Relaxed structures: Ga2AlSbAs2

Films of Ga2AlSbAs2 with (11-20) faces were cut to different thicknesses. Each has the bulk's composition, and bare surfaces. Indices refer to the conventional cell of the ordered crystal (P3m1). The in-plane lattice was held at the bulk's, and all atoms relaxed.

The (11-20) surface of Ga2AlSbAs2 (P3m1), 4.1 Å film, relaxed in PBEsol (VASP):
12
Lattice="10.1227 0 0 0 7.1446 0 0 0 15.0632" pbc="T T F"
Sb 4.36 6.146 6.036
As 0.944 1.428 6.347
As 7.761 3.711 6.354
Ga 6.692 5.731 7.219
Al 3.16 1.018 7.298
Ga 9.983 3.4 7.299
Ga 6.692 2.159 7.844
Al 3.16 4.59 7.765
Ga 9.983 6.972 7.764
As 7.761 0.139 8.709
As 0.944 5.001 8.716
Sb 4.36 2.573 9.027

The (11-20) surface of Ga2AlSbAs2 (P3m1), 6.2 Å film, relaxed in PBEsol (VASP):
18
Lattice="10.1227 0 0 0 7.1446 0 0 0 17.1264" pbc="T T F"
Sb 4.215 5.877 6.078
As 0.733 1.18 6.346
As 7.665 3.579 6.342
Al 3.115 1.003 6.855
Ga 6.716 5.762 6.934
Ga 10.007 3.385 6.97
Ga 0.122 0.19 8.563
As 7.745 0.168 8.563
Sb 4.369 2.587 8.563
Ga 7.048 2.593 8.563
As 0.945 4.955 8.563
Al 3.44 5.09 8.563
Ga 10.007 3.385 10.156
Ga 6.716 5.762 10.193
Al 3.115 1.003 10.272
As 0.733 1.18 10.781
As 7.665 3.579 10.784
Sb 4.215 5.877 11.049

The (11-20) surface of Ga2AlSbAs2 (P3m1), 8.3 Å film, relaxed in PBEsol (VASP):
24
Lattice="10.1227 0 0 0 7.1446 0 0 0 19.1897" pbc="T T F"
Sb 4.257 5.911 5.958
As 0.729 1.184 6.358
As 7.636 3.561 6.381
Al 3.09 0.926 6.939
Ga 9.947 3.339 7.099
Ga 6.678 5.72 7.05
Al 3.363 4.966 8.303
Ga 0.088 0.108 8.486
Ga 6.951 2.487 8.501
As 7.734 0.115 8.634
Sb 4.299 2.513 8.639
As 0.901 4.893 8.627
As 0.901 1.321 10.563
As 7.734 3.687 10.556
Sb 4.299 6.086 10.55
Ga 0.088 3.68 10.703
Ga 6.951 6.059 10.689
Al 3.363 1.394 10.887
Ga 6.678 2.147 12.139
Ga 9.947 6.911 12.09
Al 3.09 4.498 12.25
As 0.729 4.757 12.831
As 7.636 7.134 12.808
Sb 4.257 2.339 13.232
